Relaxed structures: W4Ru2CoCu

A uniaxial stress strained W4Ru2CoCu along [001]. Positive strain is tensile. Indices refer to the conventional cell of the ordered crystal (Amm2). The atoms and the rest of the lattice relaxed, so that the only stress is the imposed one.

W4Ru2CoCu (Amm2), -2% uniaxial strain along [001], relaxed in r2SCAN (VASP):
{"group": "Amm2", "cell": {"a": 2.766, "b": 5.431, "c": 14.933}, "sites": [["Co", "2b", 0.5, 0, 0.3745], ["Cu", "2b", 0.5, 0, 0.1244], ["Ru", "2b", 0.5, 0, 0.6248], ["Ru", "2b", 0.5, 0, 0.876], ["W", "4d", 0, 0.2453, 0.4974], ["W", "4d", 0, 0.2478, 0.2527]]}

W4Ru2CoCu (Amm2), -2% uniaxial strain along [001], relaxed in PBEsol (VASP):
{"group": "Amm2", "cell": {"a": 2.752, "b": 5.407, "c": 14.861}, "sites": [["Co", "2b", 0.5, 0, 0.3748], ["Cu", "2b", 0.5, 0, 0.1244], ["Ru", "2b", 0.5, 0, 0.6249], ["Ru", "2b", 0.5, 0, 0.8759], ["W", "4d", 0, 0.2451, 0.4974], ["W", "4d", 0, 0.2481, 0.2526]]}

W4Ru2CoCu (Amm2), -1% uniaxial strain along [001], relaxed in r2SCAN (VASP):
{"group": "Amm2", "cell": {"a": 2.757, "b": 5.413, "c": 15.085}, "sites": [["Co", "2b", 0.5, 0, 0.3747], ["Cu", "2b", 0.5, 0, 0.1244], ["Ru", "2b", 0.5, 0, 0.6248], ["Ru", "2b", 0.5, 0, 0.8759], ["W", "4d", 0, 0.2456, 0.4973], ["W", "4d", 0, 0.2481, 0.2528]]}

W4Ru2CoCu (Amm2), -1% uniaxial strain along [001], relaxed in PBEsol (VASP):
{"group": "Amm2", "cell": {"a": 2.743, "b": 5.389, "c": 15.013}, "sites": [["Co", "2b", 0.5, 0, 0.375], ["Cu", "2b", 0.5, 0, 0.1243], ["Ru", "2b", 0.5, 0, 0.6249], ["Ru", "2b", 0.5, 0, 0.8757], ["W", "4d", 0, 0.2455, 0.4973], ["W", "4d", 0, 0.2484, 0.2527]]}

W4Ru2CoCu (Amm2), +1% uniaxial strain along [001], relaxed in r2SCAN (VASP):
{"group": "Amm2", "cell": {"a": 2.74, "b": 5.379, "c": 15.39}, "sites": [["Co", "2b", 0.5, 0, 0.375], ["Cu", "2b", 0.5, 0, 0.1243], ["Ru", "2b", 0.5, 0, 0.6249], ["Ru", "2b", 0.5, 0, 0.8755], ["W", "4d", 0, 0.2461, 0.4971], ["W", "4d", 0, 0.2486, 0.253]]}

W4Ru2CoCu (Amm2), +1% uniaxial strain along [001], relaxed in PBEsol (VASP):
{"group": "Amm2", "cell": {"a": 2.725, "b": 5.354, "c": 15.316}, "sites": [["Co", "2b", 0.5, 0, 0.3754], ["Cu", "2b", 0.5, 0, 0.1243], ["Ru", "2b", 0.5, 0, 0.625], ["Ru", "2b", 0.5, 0, 0.8753], ["W", "4d", 0, 0.246, 0.4972], ["W", "4d", 0, 0.2488, 0.2528]]}

W4Ru2CoCu (Amm2), +2% uniaxial strain along [001], relaxed in r2SCAN (VASP):
{"group": "Amm2", "cell": {"a": 2.732, "b": 5.363, "c": 15.543}, "sites": [["Co", "2b", 0.5, 0, 0.3752], ["Cu", "2b", 0.5, 0, 0.1244], ["Ru", "2b", 0.5, 0, 0.6249], ["Ru", "2b", 0.5, 0, 0.8753], ["W", "4d", 0, 0.2463, 0.4971], ["W", "4d", 0, 0.2487, 0.253]]}

W4Ru2CoCu (Amm2), +2% uniaxial strain along [001], relaxed in PBEsol (VASP):
{"group": "Amm2", "cell": {"a": 2.716, "b": 5.337, "c": 15.468}, "sites": [["Co", "2b", 0.5, 0, 0.3756], ["Cu", "2b", 0.5, 0, 0.1242], ["Ru", "2b", 0.5, 0, 0.625], ["Ru", "2b", 0.5, 0, 0.8751], ["W", "4d", 0, 0.2462, 0.4972], ["W", "4d", 0, 0.249, 0.2528]]}

W4Ru2CoCu (Amm2), +2% uniaxial strain along [001], other dimensions held, relaxed in r2SCAN (VASP):
{"group": "Amm2", "cell": {"a": 2.749, "b": 5.396, "c": 15.543}, "sites": [["Co", "2b", 0.5, 0, 0.3751], ["Cu", "2b", 0.5, 0, 0.1244], ["Ru", "2b", 0.5, 0, 0.6249], ["Ru", "2b", 0.5, 0, 0.8754], ["W", "4d", 0, 0.2461, 0.497], ["W", "4d", 0, 0.249, 0.2531]]}

W4Ru2CoCu (Amm2), +2% uniaxial strain along [001], other dimensions held, relaxed in PBEsol (VASP):
{"group": "Amm2", "cell": {"a": 2.734, "b": 5.371, "c": 15.468}, "sites": [["Co", "2b", 0.5, 0, 0.3755], ["Cu", "2b", 0.5, 0, 0.1243], ["Ru", "2b", 0.5, 0, 0.6249], ["Ru", "2b", 0.5, 0, 0.8752], ["W", "4d", 0, 0.2459, 0.4971], ["W", "4d", 0, 0.2492, 0.2529]]}
